Relaxed structures: Mn6B2Si

Biaxial strain was applied to Mn6B2Si in the (100) plane. Positive strain is tensile. Indices refer to the conventional cell of the ordered crystal (Immm). The atoms and the rest of the lattice relaxed, so that the only stress is the imposed one.

Mn6B2Si (Immm), -0.8% biaxial strain in the (100) plane, relaxed in r2SCAN (VASP):
{"group": "Immm", "cell": {"a": 6.688, "b": 6.704, "c": 7.44}, "sites": [["B", "4g", 0, 0.3487, 0], ["B", "4j", 0, 0.5, 0.3796], ["Mn", "8l", 0, 0.1969, 0.2455], ["Mn", "8m", 0.2042, 0.5, 0.1789], ["Mn", "8n", 0.2074, 0.3078, 0.5], ["Si", "2a", 0, 0, 0], ["Si", "2c", 0, 0, 0.5]]}

Mn6B2Si (Immm), -0.8% biaxial strain in the (100) plane, relaxed in PBEsol (VASP):
{"group": "Immm", "cell": {"a": 6.686, "b": 6.687, "c": 7.42}, "sites": [["B", "4g", 0, 0.3501, 0], ["B", "4j", 0, 0.5, 0.3798], ["Mn", "8l", 0, 0.1973, 0.2456], ["Mn", "8m", 0.2042, 0.5, 0.1789], ["Mn", "8n", 0.2083, 0.3081, 0.5], ["Si", "2a", 0, 0, 0], ["Si", "2c", 0, 0, 0.5]]}

Mn6B2Si (Immm), -1.6% biaxial strain in the (100) plane, relaxed in r2SCAN (VASP):
{"group": "Immm", "cell": {"a": 6.65, "b": 6.731, "c": 7.38}, "sites": [["B", "4e", 0.1507, 0.5, 0.5], ["B", "4j", 0, 0.5, 0.1206], ["Mn", "8l", 0, 0.2953, 0.3209], ["Mn", "8m", 0.1974, 0, 0.2458], ["Mn", "8n", 0.1918, 0.2918, 0], ["Si", "2a", 0, 0, 0], ["Si", "2c", 0, 0, 0.5]]}

Mn6B2Si (Immm), -1.6% biaxial strain in the (100) plane, relaxed in PBEsol (VASP):
{"group": "Immm", "cell": {"a": 6.633, "b": 6.733, "c": 7.36}, "sites": [["B", "4e", 0.1491, 0.5, 0.5], ["B", "4j", 0, 0.5, 0.1204], ["Mn", "8l", 0, 0.2951, 0.3208], ["Mn", "8m", 0.198, 0, 0.2459], ["Mn", "8n", 0.1915, 0.2907, 0], ["Si", "2a", 0, 0, 0], ["Si", "2c", 0, 0, 0.5]]}

Mn6B2Si (Immm), -2.4% biaxial strain in the (100) plane, relaxed in r2SCAN (VASP):
{"group": "Immm", "cell": {"a": 6.596, "b": 6.779, "c": 7.32}, "sites": [["B", "4e", 0.15, 0.5, 0.5], ["B", "4j", 0, 0.5, 0.1208], ["Mn", "8l", 0, 0.2947, 0.3206], ["Mn", "8m", 0.1981, 0, 0.2462], ["Mn", "8n", 0.1913, 0.2908, 0], ["Si", "2a", 0, 0, 0], ["Si", "2c", 0, 0, 0.5]]}

Mn6B2Si (Immm), -2.4% biaxial strain in the (100) plane, relaxed in PBEsol (VASP):
{"group": "Immm", "cell": {"a": 6.579, "b": 6.785, "c": 7.3}, "sites": [["B", "4e", 0.1483, 0.5, 0.5], ["B", "4j", 0, 0.5, 0.1206], ["Mn", "8l", 0, 0.2943, 0.3204], ["Mn", "8m", 0.1988, 0, 0.2464], ["Mn", "8n", 0.1909, 0.2894, 0], ["Si", "2a", 0, 0, 0], ["Si", "2c", 0, 0, 0.5]]}

Mn6B2Si (Immm), -2.4% biaxial strain in the (100) plane, other dimensions held, relaxed in r2SCAN (VASP):
{"group": "Immm", "cell": {"a": 6.596, "b": 6.648, "c": 7.32}, "sites": [["B", "4e", 0.1503, 0.5, 0.5], ["B", "4j", 0, 0.5, 0.1206], ["Mn", "8l", 0, 0.2947, 0.3205], ["Mn", "8m", 0.1975, 0, 0.2456], ["Mn", "8n", 0.192, 0.2916, 0], ["Si", "2a", 0, 0, 0], ["Si", "2c", 0, 0, 0.5]]}

Mn6B2Si (Immm), -2.4% biaxial strain in the (100) plane, other dimensions held, relaxed in PBEsol (VASP):
{"group": "Immm", "cell": {"a": 6.579, "b": 6.643, "c": 7.3}, "sites": [["B", "4e", 0.1489, 0.5, 0.5], ["B", "4j", 0, 0.5, 0.1204], ["Mn", "8l", 0, 0.2946, 0.3204], ["Mn", "8m", 0.198, 0, 0.2457], ["Mn", "8n", 0.1918, 0.2906, 0], ["Si", "2a", 0, 0, 0], ["Si", "2c", 0, 0, 0.5]]}
